Relaxed structures: NiPdSi

Superlattices of NiPdSi and NiPtSi were built with (100) interfaces. Each has n planes of Pd and then n of Pt, and n was varied. Indices refer to the conventional cell of the ordered crystal (P4/nmm). Each stands free: its atoms and lattice relaxed, so the two kinds of layer share one in-plane lattice. The two pure crystals are given unstrained, in the same structure.

NiPdSi (P4/nmm), relaxed in LDA (GPAW):
{"group": "P4/nmm", "origin": 2, "cell": {"a": 3.488, "c": 5.991}, "sites": [["Ni", "2a", 0.25, 0.75, 0], ["Pd", "2c", 0.25, 0.25, 0.6352], ["Si", "2c", 0.25, 0.25, 0.2423]]}

NiPdSi (P4/nmm), relaxed in HSE06 (VASP):
{"group": "P4/nmm", "origin": 2, "cell": {"a": 3.52, "c": 6.034}, "sites": [["Ni", "2a", 0.25, 0.75, 0], ["Pd", "2c", 0.25, 0.25, 0.6339], ["Si", "2c", 0.25, 0.25, 0.2402]]}

Ni2PdPtSi2 (P4mm), 1 + 1 superlattice, relaxed in r2SCAN (VASP):
{"group": "P4mm", "cell": {"a": 3.544, "c": 6.025}, "sites": [["Ni", "2c", 0, 0.5, 0.9999], ["Pd", "1b", 0.5, 0.5, 0.6354], ["Pt", "1a", 0, 0, 0.3634], ["Si", "1a", 0, 0, 0.7578], ["Si", "1b", 0.5, 0.5, 0.2435]]}

Ni2PdPtSi2 (P4mm), 1 + 1 superlattice, relaxed in PBEsol (VASP):
{"group": "P4mm", "cell": {"a": 3.524, "c": 6.025}, "sites": [["Ni", "2c", 0, 0.5, 0.9998], ["Pd", "1b", 0.5, 0.5, 0.6358], ["Pt", "1a", 0, 0, 0.3631], ["Si", "1a", 0, 0, 0.7567], ["Si", "1b", 0.5, 0.5, 0.2447]]}

Ni2PdPtSi2 (P4mm), 1 + 1 superlattice, relaxed in LDA (GPAW):
{"group": "P4mm", "cell": {"a": 3.501, "c": 5.975}, "sites": [["Ni", "2c", 0, 0.5, 0.9999], ["Pd", "1b", 0.5, 0.5, 0.6355], ["Pt", "1a", 0, 0, 0.3634], ["Si", "1a", 0, 0, 0.7576], ["Si", "1b", 0.5, 0.5, 0.2438]]}

Ni2PdPtSi2 (P4mm), 1 + 1 superlattice, relaxed in HSE06 (VASP):
{"group": "P4mm", "cell": {"a": 3.528, "c": 6.013}, "sites": [["Ni", "2c", 0, 0.5, 0.0001], ["Pd", "1b", 0.5, 0.5, 0.6338], ["Pt", "1a", 0, 0, 0.3645], ["Si", "1a", 0, 0, 0.7589], ["Si", "1b", 0.5, 0.5, 0.2426]]}

Ni2PdPtSi2 (P21/m), 2 + 2 superlattice, relaxed in PBEsol (VASP):
{"group": "P2_1/m", "cell": {"a": 6.033, "b": 3.534, "c": 7.022, "beta": 90.08}, "sites": [["Ni", "2e", 0.003, 0.75, 0.8748], ["Ni", "2e", 0.0036, 0.25, 0.6245], ["Pd", "2e", 0.3645, 0.25, 0.8785], ["Pt", "2e", 0.3631, 0.25, 0.3711], ["Si", "2e", 0.2422, 0.75, 0.1273], ["Si", "2e", 0.2456, 0.75, 0.6237]]}

NiPtSi (P4/nmm), relaxed in PBEsol (VASP):
{"group": "P4/nmm", "origin": 2, "cell": {"a": 3.538, "c": 6.007}, "sites": [["Ni", "2a", 0.25, 0.75, 0], ["Pt", "2c", 0.25, 0.25, 0.6373], ["Si", "2c", 0.25, 0.25, 0.2444]]}

NiPtSi (P4/nmm), relaxed in LDA (GPAW):
{"group": "P4/nmm", "origin": 2, "cell": {"a": 3.516, "c": 5.958}, "sites": [["Ni", "2a", 0.25, 0.75, 0], ["Pt", "2c", 0.25, 0.25, 0.637], ["Si", "2c", 0.25, 0.25, 0.2432]]}
